TaNbSi4 (P4/mmm)

TaNbSi4 was derived from TaWSi4 (P4/mmm; itself made from WSi2 by substitution) by replacing W by Nb.

The geometry is from PBEsol (our DFT code, 420 eV cutoff) under symmetry constraints. Values from rev-vdW-DF2 (VASP) follow a separate relaxation.

Computing times, on virtual CPUs of a shared Intel Xeon (Granite Rapids) server
Method | k-points | One run
PBEsol (our DFT code) | 12×12×5 | 28 s on 1 CPU
rev-vdW-DF2 (VASP) | 12×12×5 | not given
One run is the wall time to compute the 6-atom cell from scratch, at fixed geometry with those k-points, plus any analysis of its bands, orbitals and charges, which differs between methods.

The plasma energy is the unscreened one, from the bands' slopes on the Fermi surface, which was sampled on a fine grid of its own, and not on the k-mesh. It is not the plasmon's energy, which is shifted by transitions between bands. Among metals that have been measured, Drude fits to optical data mostly come within 10% of such values for simple and noble metals. They are up to about 40% lower for transition metals and their compounds, and lower still for strongly correlated ones. The mean over directions is a root mean square. Spin-orbit coupling can matter with Ta: in tests on metals with 5d elements, it lowered the plasma energy by 5% typically and 17% at most. The resistivity is only the part that phonons cause in a perfect, ordered crystal, by the Boltzmann equation with harmonic phonons and no thermal expansion. In tests, half of 39 compounds measured 1.2 to 2 times PBEsol's, in part from their defects. A third measured more, carbides often several times as much, and a few somewhat less. Spin-orbit coupling is left out, and can matter with Ta: in tests with Ta, W, Re, Ir and Pt, leaving it out put the resistivity 4 to 36% low. The mean over directions is the inverse of the mean conductivity, and is near a polycrystal's value.

The crystal is tetragonal (P4/mmm). Its primitive cell in JSON:
{"lattice_angstrom": [[3.2545, 0.0, 0.0], [0.0, 3.2545, 0.0], [0.0, 0.0, 8.178]], "species": ["Si", "Si", "Si", "Si", "Ta", "Nb"], "fractional": [[0.0, 0.0, 0.3317], [0.0, 0.0, 0.6683], [0.5, 0.5, 0.8313], [0.5, 0.5, 0.1687], [0.0, 0.0, 0.0], [0.5, 0.5, 0.5]]}

At 0 K, PBEsol finds no imaginary vibration in a supercell of 108 atoms.

Property | Method and value
Formation energy (eV/atom) | PBEsol gives −0.533, rev-vdW-DF2 gives −0.412
Volume per atom (Å³) | PBEsol gives 14.44, rev-vdW-DF2 gives 14.73
Resistivity from phonons at 300 K (mean over directions), in μΩ cm | PBEsol gives 10.7
Drude plasma energy (mean over directions), in eV | PBEsol gives 5.42

It has no band gap in PBEsol, and the states at the Fermi level are mainly Nb d, Ta d and Si p.